Relaxed structures from a DFT study of As on N's site in AlN (P63mc)

They can include metastable forms, forms that only their symmetry keeps from distorting, and reference structures, such as a clean host or a free molecule. Many lattices were held, and may come from another functional.

A supercell with the defect (36 Al, 1 As and 35 N atoms, charge +1, net moment 1 μB), relaxed in r2SCAN:
72
Lattice="9.3154 0 0 4.6577 8.0673 0 0 0 9.952" pbc="T T T"
Al 6.219 1.798 0.01
Al 4.655 4.485 0.019
Al 9.317 7.176 0.004
Al 12.426 7.183 0.01
As 9.292 1.784 1.761
N 3.13 1.783 1.902
N 6.164 1.788 1.916
N 4.641 4.477 1.91
N 7.716 4.537 1.895
N 10.868 4.515 1.902
N 6.23 7.11 1.895
N 12.389 7.141 1.916
N 9.309 7.172 1.912
Al 4.65 0.893 2.496
Al 3.093 3.583 2.49
Al 6.195 3.59 2.494
Al 4.65 6.266 2.494
Al 7.758 6.277 2.491
Al 10.857 6.276 2.496
Al 1.784 0.719 2.604
Al 9.273 3.882 2.604
Al 7.507 0.754 2.679
N 4.653 0.894 4.39
N 3.1 3.587 4.383
N 6.2 3.585 4.391
N 4.648 6.273 4.391
N 7.763 6.279 4.384
N 10.859 6.279 4.389
N 1.572 0.88 4.459
N 7.716 0.874 4.519
N 9.306 3.617 4.459
Al 3.13 1.814 4.995
Al 6.168 1.815 5.026
Al 9.306 1.792 4.985
Al 4.65 4.482 4.986
Al 7.72 4.501 5
Al 10.894 4.5 4.995
Al 6.202 7.131 5
Al 12.414 7.13 5.026
Al 9.311 7.173 4.994
N 3.137 1.813 6.865
N 6.189 1.812 6.899
N 9.326 1.803 6.941
N 4.656 4.485 6.886
N 7.732 4.502 6.868
N 10.897 4.506 6.865
N 6.208 7.141 6.868
N 12.423 7.15 6.899
N 9.317 7.176 6.887
Al 1.622 0.862 7.376
Al 7.721 0.877 7.399
Al 9.316 3.669 7.376
Al 4.659 0.898 7.49
Al 3.111 3.594 7.481
Al 6.2 3.598 7.492
Al 4.659 6.267 7.491
Al 7.765 6.281 7.48
Al 10.866 6.281 7.491
N 1.629 0.862 9.245
N 9.32 3.675 9.245
N 7.75 0.894 9.309
N 4.671 0.901 9.379
Al 9.372 1.83 9.383
N 3.1 3.587 9.38
N 6.214 3.59 9.387
N 4.659 6.282 9.387
N 7.769 6.283 9.366
N 10.874 6.291 9.38
Al 3.11 1.788 9.943
Al 7.769 4.493 9.941
Al 10.862 4.495 9.942
Al 6.219 7.177 9.941

A supercell with the defect (96 Al, 1 As and 95 N atoms, charge +1, net moment 1 μB), relaxed in r2SCAN:
192
Lattice="12.4205 0 0 6.2102 10.7565 0 0 0 14.928" pbc="T T T"
Al 3.122 1.791 0.001
Al 9.299 1.791 0.001
Al 4.659 4.482 0.009
Al 7.762 4.482 0.009
Al 10.862 4.497 0.001
Al 13.98 4.497 0.002
Al 6.211 7.17 0.009
Al 12.421 7.174 0.001
Al 7.773 9.847 0.001
Al 17.069 9.847 0.001
Al 10.871 9.859 0.001
Al 13.971 9.859 0.001
As 12.42 1.793 1.821
N 3.197 1.787 1.901
N 6.21 1.802 1.895
N 9.223 1.787 1.901
N 4.658 4.482 1.907
N 7.762 4.482 1.907
N 10.826 4.564 1.901
N 14.014 4.564 1.902
N 6.21 7.17 1.907
N 9.307 7.166 1.895
N 12.42 7.178 1.909
N 15.533 7.166 1.895
N 7.813 9.783 1.901
N 17.028 9.783 1.901
N 10.874 9.856 1.908
N 13.967 9.856 1.909
Al 4.713 0.892 2.501
Al 7.708 0.892 2.501
Al 3.108 3.587 2.499
Al 6.21 3.59 2.492
Al 9.313 3.587 2.499
Al 4.661 6.273 2.492
Al 7.76 6.273 2.492
Al 10.844 6.325 2.502
Al 13.997 6.325 2.502
Al 9.347 8.918 2.501
Al 15.494 8.918 2.501
Al 6.21 8.961 2.499
Al 12.421 8.964 2.499
Al 1.838 0.732 2.584
Al 10.583 0.732 2.585
Al 12.42 3.915 2.586
N 1.588 0.877 4.439
N 4.665 0.895 4.401
N 7.757 0.895 4.401
N 10.833 0.877 4.44
N 3.103 3.584 4.402
N 6.211 3.584 4.392
N 9.319 3.584 4.402
N 12.421 3.627 4.44
N 4.657 6.276 4.392
N 7.765 6.276 4.392
N 10.867 6.282 4.401
N 13.975 6.282 4.401
N 6.211 8.968 4.401
N 9.321 8.96 4.401
N 12.421 8.964 4.396
N 15.521 8.96 4.401
Al 3.129 1.803 5.018
Al 6.21 1.797 4.994
Al 9.292 1.803 5.019
Al 12.42 1.793 4.965
Al 4.662 4.485 4.981
Al 7.758 4.485 4.981
Al 10.847 4.498 5.019
Al 13.994 4.498 5.019
Al 6.21 7.166 4.981
Al 9.312 7.169 4.994
Al 12.421 7.176 4.992
Al 15.53 7.169 4.994
Al 7.766 9.835 5.018
Al 17.075 9.835 5.018
Al 10.872 9.858 4.992
Al 13.969 9.858 4.992
N 3.108 1.794 6.905
N 6.21 1.795 6.886
N 9.312 1.794 6.906
N 12.42 1.792 6.875
N 4.66 4.483 6.878
N 7.76 4.483 6.878
N 10.865 4.484 6.906
N 13.976 4.484 6.906
N 6.21 7.168 6.878
N 9.313 7.17 6.886
N 12.42 7.172 6.885
N 15.527 7.17 6.886
N 7.763 9.856 6.905
N 10.869 9.859 6.885
N 13.972 9.859 6.885
N 17.078 9.856 6.906
Al 1.55 0.898 7.481
Al 4.665 0.893 7.477
Al 7.756 0.893 7.477
Al 10.871 0.898 7.481
Al 3.115 3.591 7.479
Al 6.21 3.588 7.473
Al 9.306 3.591 7.479
Al 12.421 3.582 7.481
Al 4.66 6.274 7.473
Al 7.761 6.274 7.473
Al 10.868 6.283 7.477
Al 13.973 6.283 7.477
Al 6.21 8.952 7.479
Al 9.322 8.96 7.477
Al 12.421 8.964 7.475
Al 15.519 8.96 7.477
N 1.548 0.9 9.394
N 4.664 0.893 9.368
N 7.758 0.893 9.368
N 10.875 0.9 9.394
N 3.114 3.591 9.367
N 6.211 3.587 9.37
N 9.308 3.591 9.368
N 12.421 3.579 9.394
N 4.659 6.275 9.369
N 7.763 6.275 9.369
N 10.869 6.282 9.368
N 13.973 6.282 9.368
N 6.211 8.955 9.367
N 9.322 8.961 9.367
N 12.421 8.964 9.369
N 15.52 8.961 9.368
Al 3.121 1.8 9.94
Al 9.3 1.8 9.94
Al 10.854 4.492 9.94
Al 13.987 4.492 9.94
Al 7.765 9.843 9.94
Al 17.076 9.843 9.94
Al 6.211 1.795 9.957
Al 12.421 1.793 9.983
Al 4.663 4.485 9.962
Al 7.758 4.485 9.962
Al 6.21 7.165 9.962
Al 9.314 7.17 9.957
Al 12.421 7.175 9.958
Al 15.528 7.17 9.957
Al 10.871 9.859 9.958
Al 13.97 9.859 9.958
N 3.13 1.802 11.831
N 9.291 1.803 11.832
N 10.847 4.498 11.832
N 13.994 4.498 11.832
N 7.767 9.833 11.831
N 17.075 9.833 11.831
N 6.21 1.797 11.853
N 4.66 4.483 11.859
N 7.76 4.483 11.859
N 6.21 7.167 11.859
N 9.312 7.168 11.853
N 12.42 7.172 11.854
N 15.529 7.168 11.853
N 10.869 9.859 11.854
N 13.972 9.859 11.854
N 12.421 1.792 11.964
Al 1.629 0.853 12.365
Al 4.671 0.895 12.44
Al 7.75 0.895 12.44
Al 10.793 0.853 12.366
Al 3.113 3.59 12.441
Al 6.211 3.587 12.448
Al 9.309 3.59 12.441
Al 12.421 3.672 12.366
Al 4.659 6.274 12.448
Al 7.762 6.274 12.448
Al 10.864 6.287 12.44
Al 13.978 6.287 12.44
Al 6.211 8.955 12.441
Al 9.324 8.953 12.44
Al 12.421 8.964 12.445
Al 15.518 8.954 12.44
N 1.607 0.866 14.263
N 4.665 0.893 14.335
N 7.758 0.893 14.335
N 10.817 0.867 14.264
Al 12.422 1.792 14.301
N 3.1 3.583 14.346
N 6.211 3.587 14.346
N 9.322 3.583 14.346
N 12.421 3.647 14.264
N 4.659 6.275 14.346
N 7.763 6.275 14.346
N 10.869 6.282 14.335
N 13.974 6.282 14.335
N 6.211 8.971 14.345
N 9.323 8.96 14.335
N 12.421 8.964 14.343
N 15.52 8.961 14.335
Al 6.211 1.794 14.926
Al 9.315 7.171 14.926
Al 15.527 7.171 14.926

A supercell with the defect (36 Al, 1 As and 35 N atoms, charge +1, net moment 1 μB), relaxed in HSE06 with r2SCAN's correction to the forces for the k-mesh:
72
Lattice="9.3133 0 0 4.6567 8.0656 0 0 0 9.9491" pbc="T T T"
Al 4.655 4.48 0.013
As 9.321 1.799 1.737
N 3.116 1.776 1.899
N 6.182 1.784 1.904
N 4.639 4.468 1.905
N 7.719 4.53 1.891
N 10.86 4.502 1.898
N 6.23 7.106 1.892
N 12.397 7.144 1.904
N 9.312 7.168 1.905
Al 4.653 0.892 2.485
Al 3.092 3.579 2.487
Al 6.199 3.591 2.487
Al 4.657 6.259 2.487
Al 7.762 6.274 2.483
Al 10.86 6.271 2.485
Al 1.782 0.707 2.63
Al 9.269 3.88 2.626
Al 7.507 0.744 2.676
N 4.663 0.896 4.376
N 3.105 3.586 4.379
N 6.207 3.587 4.382
N 4.657 6.271 4.383
N 7.77 6.279 4.377
N 10.867 6.281 4.377
N 1.586 0.874 4.475
N 7.729 0.877 4.502
N 9.311 3.627 4.473
Al 3.138 1.811 4.996
Al 6.172 1.817 5.015
Al 9.316 1.795 4.978
Al 4.653 4.479 4.98
Al 7.722 4.503 5.002
Al 10.899 4.501 4.995
Al 6.208 7.124 5.004
Al 12.421 7.124 5.016
Al 9.315 7.171 4.986
N 3.138 1.809 6.863
N 6.184 1.808 6.882
N 9.32 1.796 6.925
N 4.655 4.479 6.88
N 7.727 4.498 6.866
N 10.897 4.501 6.863
N 6.207 7.131 6.868
N 12.42 7.139 6.883
N 9.315 7.17 6.88
Al 1.62 0.86 7.365
Al 7.716 0.87 7.382
Al 9.316 3.662 7.364
Al 4.66 0.896 7.484
Al 3.113 3.59 7.477
Al 6.201 3.594 7.484
Al 4.66 6.262 7.485
Al 7.766 6.276 7.479
Al 10.867 6.277 7.484
N 1.625 0.862 9.233
N 9.32 3.667 9.231
N 7.736 0.883 9.271
N 4.669 0.901 9.374
Al 9.349 1.814 9.378
N 3.102 3.584 9.376
N 6.216 3.588 9.379
N 4.662 6.279 9.38
N 7.771 6.28 9.364
N 10.875 6.285 9.374
Al 3.102 1.783 9.931
Al 6.224 1.791 9.939
Al 7.773 4.486 9.933
Al 10.856 4.485 9.931
Al 6.218 7.177 9.934
Al 9.317 7.172 9.946
Al 12.424 7.183 9.94

A supercell with the defect (36 Al, 1 As and 35 N atoms, charge +1, net moment 1 μB), relaxed in PBEsol with r2SCAN's correction to the forces for the k-mesh:
72
Lattice="9.3391 0 0 4.6695 8.0879 0 0 0 9.9644" pbc="T T T"
Al 6.241 1.8 0.001
Al 4.67 4.494 0.014
Al 12.461 7.202 0.002
As 9.321 1.785 1.741
N 3.134 1.783 1.9
N 6.184 1.789 1.912
N 4.652 4.482 1.909
N 7.736 4.541 1.893
N 10.895 4.518 1.899
N 6.245 7.123 1.893
N 9.334 7.185 1.908
N 12.424 7.155 1.912
Al 4.664 0.891 2.492
Al 3.102 3.588 2.486
Al 6.214 3.597 2.49
Al 4.665 6.279 2.49
Al 7.782 6.29 2.486
Al 10.887 6.289 2.491
Al 1.788 0.717 2.613
Al 9.298 3.886 2.612
Al 7.53 0.752 2.681
N 4.673 0.895 4.388
N 3.114 3.596 4.383
N 6.221 3.594 4.391
N 4.666 6.288 4.391
N 7.79 6.296 4.384
N 10.893 6.296 4.388
N 1.585 0.88 4.472
N 7.743 0.876 4.526
N 9.336 3.629 4.471
Al 3.145 1.818 4.997
Al 6.185 1.819 5.026
Al 9.336 1.795 4.982
Al 4.665 4.491 4.986
Al 7.74 4.512 5.003
Al 10.928 4.511 4.996
Al 6.221 7.143 5.003
Al 12.451 7.143 5.026
Al 9.338 7.189 4.995
N 3.149 1.815 6.87
N 6.202 1.814 6.902
N 9.35 1.803 6.945
N 4.668 4.492 6.891
N 7.748 4.51 6.874
N 10.929 4.515 6.87
N 6.224 7.149 6.874
N 9.341 7.189 6.892
N 12.455 7.159 6.903
Al 1.631 0.859 7.371
Al 7.741 0.875 7.393
Al 9.342 3.678 7.371
Al 4.673 0.897 7.497
Al 3.123 3.6 7.487
Al 6.218 3.605 7.497
Al 4.674 6.279 7.498
Al 7.788 6.294 7.488
Al 10.897 6.294 7.497
N 1.64 0.863 9.245
N 9.349 3.687 9.245
N 7.77 0.893 9.306
N 4.688 0.904 9.39
Al 9.396 1.831 9.376
N 3.113 3.596 9.39
N 6.235 3.599 9.396
N 4.677 6.298 9.397
N 7.794 6.298 9.378
N 10.908 6.306 9.39
Al 3.117 1.789 9.949
Al 7.795 4.499 9.949
Al 10.89 4.501 9.948
Al 6.237 7.197 9.949
Al 9.343 7.192 9.962
